Relaxed structures: GeO2

In GeO2, every Ge atom was replaced by Si, Sn, Hf or W. Each began in the structure of GeO2, and the atoms and the lattice relaxed within its symmetry.

WO2 (P42/mnm), held on the lattice of GeO2, relaxed in PBEsol:
{"group": "P4_2/mnm", "cell": {"a": 4.428, "c": 2.884}, "sites": [["O", "4f", 0.2053, 0.7947, 0.5], ["W", "2a", 0, 0, 0]]}
